Relaxed structures: CdSnAs2

In CdSnAs2, one As atom in 16 was replaced by Sb or Bi. All runs used one cell of 32 atoms, in which the atoms and the lattice relaxed.

Sb substituting for As in CdSnAs2 (I-42d), 1 in 16, relaxed in r2SCAN (VASP):
32
Lattice="6.1878 -6.178 -0.0074 -6.1878 -6.178 0.0074 0.0146 6.178 -12.0511" pbc="T T T"
Sn -3.064 3.087 -12.037
Cd 0.01 6.149 -12.029
As -1.585 -4.646 -10.567
As -4.576 -1.578 -10.558
As 1.61 -1.508 -10.586
As -1.518 1.538 -10.575
Cd -0.063 -2.996 -9.156
Sn -3.02 -0.04 -9.101
Sn 3.103 0.006 -9.035
Cd 0.021 3.089 -9.037
Sb 1.556 -4.583 -7.534
As -1.536 -1.522 -7.528
As 4.648 -1.522 -7.539
As 1.556 1.512 -7.534
Sn -0.056 -6.218 -5.959
Cd -3.096 -3.089 -6.023
Sn 0.009 0.006 -6.032
Cd 3.175 -2.996 -5.912
As 1.5 -7.756 -4.502
As -1.558 -4.64 -4.485
As 4.697 -4.646 -4.5
As 1.502 -1.508 -4.481
Sn 0.017 -9.298 -2.978
Cd 3.102 -6.207 -3.039
Sn -0.011 -3.091 -3.023
Cd -3.109 -6.167 -2.95
As 1.555 -4.611 -1.567
As -1.545 -7.776 -1.505
As -1.545 -1.584 -1.505
As -4.645 -4.611 -1.442
Cd 0.019 -6.167 -0.059
Sn 3.08 -3.12 -0.039

Sb substituting for As in CdSnAs2 (I-42d), 1 in 16, relaxed in PBEsol (VASP):
32
Lattice="6.153 -6.1453 -0.0072 -6.153 -6.1453 0.0072 0.0142 6.1453 -12.0151" pbc="T T T"
Sn -3.044 3.071 -11.999
Cd 0.013 6.117 -11.995
As 1.583 -1.499 -10.554
As -1.556 -4.624 -10.536
As -4.571 -1.569 -10.525
As -1.489 1.528 -10.541
Cd -0.063 -2.98 -9.131
Sn -3.005 -0.04 -9.071
Sn 3.085 0.008 -9.006
Cd 0.017 3.075 -9.011
Sb 1.547 -4.54 -7.511
As -1.526 -1.532 -7.506
As 4.62 -1.532 -7.517
As 1.547 1.529 -7.511
Cd -3.076 -3.07 -6.004
Sn 0.009 0.008 -6.017
Sn -0.054 -6.185 -5.944
Cd 3.157 -2.98 -5.892
As 1.512 -7.714 -4.49
As -1.569 -4.617 -4.474
As 4.65 -4.624 -4.486
As 1.511 -1.499 -4.468
Sn 0.019 -9.251 -2.97
Cd 3.082 -6.174 -3.027
Sn -0.014 -3.074 -3.017
Cd -3.09 -6.137 -2.941
As 1.542 -4.606 -1.563
As -1.536 -7.719 -1.5
As -1.536 -1.555 -1.5
As -4.615 -4.606 -1.437
Cd 0.017 -6.137 -0.059
Sn 3.061 -3.106 -0.037

Sb substituting for As in CdSnAs2 (I-42d), 1 in 16, relaxed in SOGGA (VASP):
32
Lattice="6.1305 -6.1213 -0.0072 -6.1305 -6.1213 0.0072 0.0143 6.1213 -11.9596" pbc="T T T"
Sn -3.032 3.058 -11.941
Cd 0.012 6.088 -11.937
As -1.55 -4.608 -10.488
As -4.553 -1.564 -10.476
As 1.578 -1.49 -10.507
As -1.481 1.522 -10.493
Cd -0.064 -2.965 -9.095
Sn -2.993 -0.038 -9.028
Sn 3.074 0.009 -8.962
Cd 0.018 3.064 -8.969
Sb 1.542 -4.516 -7.477
As -1.52 -1.528 -7.47
As 4.603 -1.528 -7.483
As 1.542 1.525 -7.477
Cd -3.065 -3.058 -5.976
Sn 0.009 0.008 -5.991
Sn -0.054 -6.159 -5.918
Cd 3.147 -2.965 -5.858
As 1.505 -7.686 -4.47
As -1.567 -4.6 -4.453
As 4.633 -4.608 -4.465
As 1.505 -1.49 -4.446
Sn 0.019 -9.216 -2.955
Cd 3.071 -6.154 -3.016
Sn -0.015 -3.063 -3.005
Cd -3.08 -6.112 -2.924
As 1.538 -4.589 -1.56
As -1.531 -7.689 -1.493
As -1.531 -1.55 -1.493
As -4.6 -4.589 -1.426
Cd 0.018 -6.112 -0.062
Sn 3.05 -3.095 -0.038

Bi substituting for As in CdSnAs2 (I-42d), 1 in 16, relaxed in r2SCAN (VASP):
32
Lattice="6.2039 -6.1796 -0.0091 -6.2039 -6.1796 0.0091 0.018 6.1796 -12.0746" pbc="T T T"
Sn -3.051 3.077 -12.055
Cd 0.027 6.129 -12.05
As -1.604 -4.675 -10.611
As -4.574 -1.592 -10.576
As 1.633 -1.508 -10.619
As -1.502 1.521 -10.604
Cd -0.148 -2.939 -9.266
Sn -3.036 -0.026 -9.121
Cd 0.019 3.086 -9.062
Sn 3.109 0.002 -9.043
As 4.677 -1.515 -7.552
Bi 1.562 -4.463 -7.549
As -1.552 -1.515 -7.545
As 1.562 1.517 -7.549
Sn 0.015 0.002 -6.055
Sn -0.044 -6.205 -5.968
Cd -3.098 -3.094 -6.026
Cd 3.272 -2.939 -5.832
As 1.495 -7.771 -4.513
As -1.577 -4.659 -4.485
As 4.728 -4.675 -4.487
As 1.492 -1.508 -4.479
Sn 0.031 -9.315 -2.971
Cd 3.098 -6.23 -3.047
Sn -0.028 -3.103 -3.034
Cd -3.124 -6.178 -2.938
As 1.552 -4.619 -1.591
As -1.549 -7.796 -1.507
As -1.549 -1.589 -1.507
As -4.65 -4.619 -1.423
Cd 0.026 -6.178 -0.076
Sn 3.076 -3.136 -0.052

Bi substituting for As in CdSnAs2 (I-42d), 1 in 16, relaxed in PBEsol (VASP):
32
Lattice="6.1717 -6.1444 -0.0082 -6.1717 -6.1444 0.0082 0.0162 6.1444 -12.0366" pbc="T T T"
Sn -3.034 3.056 -12.014
Cd 0.028 6.09 -12.014
As -1.578 -4.653 -10.581
As 1.607 -1.499 -10.585
As -1.476 1.507 -10.568
As -4.57 -1.582 -10.539
Cd -0.156 -2.918 -9.243
Sn -3.027 -0.02 -9.086
Sn 3.092 0.003 -9.01
Cd 0.015 3.068 -9.036
Bi 1.553 -4.406 -7.525
As -1.549 -1.524 -7.522
As 4.655 -1.524 -7.528
As 1.553 1.533 -7.525
Sn -0.039 -6.165 -5.956
Cd -3.081 -3.077 -6.006
Sn 0.014 0.003 -6.04
Cd 3.262 -2.918 -5.807
As 1.504 -7.727 -4.503
As 4.684 -4.653 -4.469
As -1.59 -4.637 -4.474
As 1.499 -1.499 -4.465
Sn 0.03 -9.263 -2.963
Cd 3.078 -6.199 -3.036
Sn -0.032 -3.088 -3.028
Cd -3.111 -6.146 -2.929
As 1.544 -4.612 -1.587
As -1.541 -7.733 -1.503
As -1.541 -1.562 -1.503
As -4.626 -4.612 -1.418
Cd 0.029 -6.146 -0.076
Sn 3.059 -3.119 -0.051

Bi substituting for As in CdSnAs2 (I-42d), 1 in 16, relaxed in SOGGA (VASP):
32
Lattice="6.1496 -6.1189 -0.0079 -6.1496 -6.1189 0.0079 0.0157 6.1189 -11.9795" pbc="T T T"
Sn -3.02 3.042 -11.954
Cd 0.03 6.059 -11.956
As -1.575 -4.641 -10.534
As -4.552 -1.578 -10.486
As 1.604 -1.492 -10.535
As -1.468 1.496 -10.518
Cd -0.167 -2.9 -9.212
Sn -3.022 -0.014 -9.038
Sn 3.079 0.003 -8.963
Cd 0.011 3.054 -8.995
Bi 1.547 -4.366 -7.489
As -1.546 -1.516 -7.486
As 4.641 -1.516 -7.492
As 1.547 1.531 -7.489
Cd -3.066 -3.065 -5.975
Sn 0.016 0.003 -6.015
Sn -0.034 -6.133 -5.932
Cd 3.261 -2.9 -5.766
As 1.497 -7.696 -4.485
As -1.587 -4.623 -4.452
As 4.669 -4.641 -4.444
As 1.49 -1.492 -4.443
Cd 3.064 -6.179 -3.022
Sn -0.036 -3.077 -3.016
Sn 0.031 -9.227 -2.948
Cd -3.103 -6.122 -2.911
As 1.538 -4.592 -1.584
As -1.535 -7.702 -1.495
As -1.535 -1.556 -1.495
As -4.609 -4.592 -1.407
Cd 0.032 -6.122 -0.08
Sn 3.048 -3.108 -0.051
